Relaxed structures: MoSiC2

Biaxial strain was applied to MoSiC2 in the (10-10) plane. Positive strain is tensile. Indices refer to the conventional cell of the ordered crystal (P63mc). The atoms and the rest of the lattice relaxed, so that the only stress is the imposed one.

MoSiC2 (P63mc), -1% biaxial strain in the (10-10) plane, relaxed in PBEsol (VASP):
{"group": "Cmc2_1", "cell": {"a": 3.06, "b": 5.396, "c": 11.006}, "sites": [["C", "4a", 0, 0.0003, 0.9852], ["C", "4a", 0, 0.328, 0.7596], ["Mo", "4a", 0, 0.329, 0.5687], ["Si", "4a", 0, 0.0035, 0.3105]]}

MoSiC2 (P63mc), +1% biaxial strain in the (10-10) plane, relaxed in PBEsol (VASP):
{"group": "Cmc2_1", "cell": {"a": 3.122, "b": 5.316, "c": 11.228}, "sites": [["C", "4a", 0, 0.0001, 0.5148], ["C", "4a", 0, 0.3377, 0.7408], ["Mo", "4a", 0, 0.3367, 0.931], ["Si", "4a", 0, 0.0026, 0.6895]]}

MoSiC2 (P63mc), +2% biaxial strain in the (10-10) plane, relaxed in PBEsol (VASP):
{"group": "Cmc2_1", "cell": {"a": 3.153, "b": 5.282, "c": 11.339}, "sites": [["C", "4a", 0, 0.0002, 0.4854], ["C", "4a", 0, 0.3417, 0.7591], ["Mo", "4a", 0, 0.3401, 0.5691], ["Si", "4a", 0, 0.0049, 0.8105]]}

MoSiC2 (P63mc), +2% biaxial strain in the (10-10) plane, other dimensions held, relaxed in PBEsol (VASP):
{"group": "Cmc2_1", "cell": {"a": 3.153, "b": 5.353, "c": 11.339}, "sites": [["C", "4a", 0, 0.0001, 0.9859], ["C", "4a", 0, 0.3381, 0.759], ["Mo", "4a", 0, 0.3372, 0.5687], ["Si", "4a", 0, 0.0028, 0.8104]]}
